Monoclinic CuAgZnSiSe2Te2 from first principles

CuAgZnSiSe2Te2 was derived from Cu2ZnSiSe2Te2 (Fmm2) by replacing 50% of the Cu by Ag in an ordered pattern.

Method
VASP relaxed the cell in HSE06, with PBE PAW potentials (Si, Cu, Zn, Se, Ag, Te_GW), a 500 eV cutoff, Gaussian smearing of 0.1 eV, 25% exact exchange screened at 0.2 1/Å, and energies, forces and stresses corrected to twice the k-points along each axis by r2SCAN's change. A copy was also relaxed with r2SCAN (VASP) and the machine-learned potential PET-OMAD-S.

Computing times, on virtual CPUs of a shared Intel Xeon server
Method | k-points | One run
HSE06 (VASP) | 3×3×3 | 7.2 min on 16 CPUs
r2SCAN (VASP) | 8×8×8 | 6.4 min on 16 CPUs
LAK (VASP) | 8×8×8 | 16 min on 8 CPUs
HSEsol (VASP) | 3×3×3 | 3.9 min on 16 CPUs
PET-OMAD-S | n/a | under 1 s on 1 CPU
One run is the wall time to compute the 8-atom cell from scratch, at fixed geometry with those k-points, plus any analysis of its bands, orbitals and charges, which differs between methods. Semilocal runs correct the energies, forces and stresses of HSE06 (VASP) and HSEsol (VASP) for a coarse k-mesh, and a single run's time leaves them out.

Spin-orbit coupling is left out of the properties listed below, though the crystal holds Te. The HSE06 k-mesh is coarse, which can put its gap about 0.05 eV off.

Structure
The crystal is monoclinic, C2 (No. 5), with a = 8.162 Å, b = 11.970 Å, c = 5.819 Å, β = 133.9°. Its sites are Si 2a (0, 0.7299, 0); Ag 2b (0, 0.0018, 1/2); Cu 2b (0, 0.4988, 1/2); Zn 2a (0, 0.2316, 0); Se 4c (0.283, 0.1181, 0.029); Te 4c (0.250, 0.3565, 0.523).

Stability
At 0 K, PET-OMAD-S finds no imaginary vibration in a supercell of 64 atoms. Its HSE06 energy of mixing from Cu2ZnSiSe2Te2 and Ag2ZnSiSe2Te2 in the Fmm2 structure is +6 meV/atom.

Properties
Property | Method and value
Band gap (eV) | HSE06 gives 0.92, r2SCAN gives 0.39
Formation energy (eV/atom) | HSE06 gives −0.374, r2SCAN gives −0.311, PET-OMAD-S gives −0.209
Volume per atom (Å³) | HSE06 gives 25.62, r2SCAN gives 25.35, PET-OMAD-S gives 24.79
Bulk modulus (GPa) | PET-OMAD-S gives 57

LDA in the program GPAW disagrees on the band gap, giving 0.00 eV. BEEF-vdW typically makes a semiconductor's gap 0.9 eV too narrow. BEEF-vdW in the program VASP disagrees on the band gap, giving 0.00 eV.